Relaxed structures: PdGeSe4

In PdGeSe4, one Ge atom in 6 was replaced by Ga, As or Sb. All runs used one cell of 36 atoms, in which the atoms and the lattice relaxed.

PdGeSe4 (P-1), relaxed in rVV10:
{"group": "P-1", "cell": {"a": 3.73, "b": 6.102, "c": 6.444, "alpha": 70.73, "beta": 89.99, "gamma": 89.58}, "sites": [["Ge", "1f", 0.5, 0, 0.5], ["Pd", "1a", 0, 0, 0], ["Se", "2i", 0.0034, 0.744, 0.7539], ["Se", "2i", 0.4971, 0.2449, 0.7606]]}

Ga substituting for Ge in PdGeSe4 (P-1), 1 in 6, relaxed in rVV10:
{"group": "P-1", "cell": {"a": 9.607, "b": 9.885, "c": 10.443, "alpha": 75.26, "beta": 71.46, "gamma": 62.64}, "sites": [["Ga", "1f", 0.5, 0, 0.5], ["Ge", "1c", 0, 0.5, 0], ["Ge", "2i", 0.1656, 0.6679, 0.1675], ["Ge", "2i", 0.3337, 0.8351, 0.3351], ["Pd", "2i", 0.0828, 0.0835, 0.0836], ["Pd", "2i", 0.248, 0.2513, 0.2497], ["Pd", "2i", 0.4157, 0.4183, 0.4167], ["Se", "2i", 0.0065, 0.4958, 0.7475], ["Se", "2i", 0.08, 0.093, 0.3273], ["Se", "2i", 0.0866, 0.0736, 0.8396], ["Se", "2i", 0.1605, 0.6711, 0.4189], ["Se", "2i", 0.1716, 0.6639, 0.9146], ["Se", "2i", 0.2479, 0.2601, 0.4925], ["Se", "2i", 0.2509, 0.242, 0.0057], ["Se", "2i", 0.3288, 0.8336, 0.5859], ["Se", "2i", 0.3365, 0.8305, 0.0817], ["Se", "2i", 0.4152, 0.4241, 0.6604], ["Se", "2i", 0.417, 0.4087, 0.1737], ["Se", "2i", 0.4984, 0.0016, 0.7542]]}

As substituting for Ge in PdGeSe4 (P-1), 1 in 6, relaxed in rVV10:
{"group": "P-1", "cell": {"a": 9.652, "b": 9.862, "c": 10.39, "alpha": 74.79, "beta": 71.62, "gamma": 63.24}, "sites": [["As", "1f", 0.5, 0, 0.5], ["Ge", "1c", 0, 0.5, 0], ["Ge", "2i", 0.1667, 0.6666, 0.1667], ["Ge", "2i", 0.333, 0.8334, 0.3342], ["Pd", "2i", 0.083, 0.0831, 0.0836], ["Pd", "2i", 0.248, 0.2504, 0.2509], ["Pd", "2i", 0.4154, 0.4174, 0.4172], ["Se", "2i", 0.0037, 0.5, 0.7457], ["Se", "2i", 0.0817, 0.0887, 0.3295], ["Se", "2i", 0.084, 0.0774, 0.8381], ["Se", "2i", 0.1635, 0.6662, 0.4212], ["Se", "2i", 0.1698, 0.6674, 0.913], ["Se", "2i", 0.2425, 0.2606, 0.4979], ["Se", "2i", 0.25, 0.2439, 0.0054], ["Se", "2i", 0.3282, 0.8297, 0.5896], ["Se", "2i", 0.3356, 0.8337, 0.0802], ["Se", "2i", 0.4159, 0.4101, 0.1725], ["Se", "2i", 0.4165, 0.4231, 0.6622], ["Se", "2i", 0.4981, 0.9998, 0.758]]}

Sb substituting for Ge in PdGeSe4 (P-1), 1 in 6, relaxed in rVV10:
{"group": "P-1", "cell": {"a": 9.702, "b": 9.897, "c": 10.432, "alpha": 74.53, "beta": 71.74, "gamma": 63.41}, "sites": [["Ge", "1c", 0, 0.5, 0], ["Ge", "2i", 0.1657, 0.6665, 0.1655], ["Ge", "2i", 0.3313, 0.8316, 0.3302], ["Pd", "2i", 0.0832, 0.0832, 0.0829], ["Pd", "2i", 0.2479, 0.2517, 0.248], ["Pd", "2i", 0.4159, 0.4196, 0.416], ["Sb", "1f", 0.5, 0, 0.5], ["Se", "2i", 0.0027, 0.5014, 0.7473], ["Se", "2i", 0.0827, 0.0783, 0.8384], ["Se", "2i", 0.084, 0.0875, 0.328], ["Se", "2i", 0.1643, 0.6655, 0.4197], ["Se", "2i", 0.1679, 0.6686, 0.9131], ["Se", "2i", 0.2381, 0.2684, 0.494], ["Se", "2i", 0.2483, 0.2456, 0.004], ["Se", "2i", 0.3259, 0.8232, 0.5896], ["Se", "2i", 0.334, 0.8342, 0.0784], ["Se", "2i", 0.4148, 0.4129, 0.1712], ["Se", "2i", 0.4172, 0.4208, 0.6624], ["Se", "2i", 0.4999, 0.0022, 0.2358]]}
